Relaxed structures: Nb3AsP2

The P and As atoms of Nb3AsP2 were arranged in different patterns on the sites that they share. All patterns used one cell of 12 atoms with 6 of these sites, and the atoms and the lattice relaxed.

Nb3AsP2 (Cm), Cm order with 42% unlike pairs, relaxed in PBEsol (GPAW):
{"group": "Cm", "cell": {"a": 11.882, "b": 3.372, "c": 10.03, "beta": 106.33}, "sites": [["As", "2a", 0.3322, 0.5, 0.7761], ["As", "2a", 0.3334, 0.5, 0.4396], ["Nb", "2a", 0.0045, 0.5, 0.8322], ["Nb", "2a", 0.0058, 0.5, 0.499], ["Nb", "2a", 0.2461, 0, 0.5785], ["Nb", "2a", 0.2474, 0, 0.2412], ["Nb", "2a", 0.2478, 0, 0.9191], ["Nb", "2a", 0.4986, 0, 0.1636], ["P", "2a", 0.0799, 0, 0.0249], ["P", "2a", 0.0825, 0, 0.3559], ["P", "2a", 0.0839, 0, 0.693], ["P", "2a", 0.3315, 0.5, 0.1083]]}
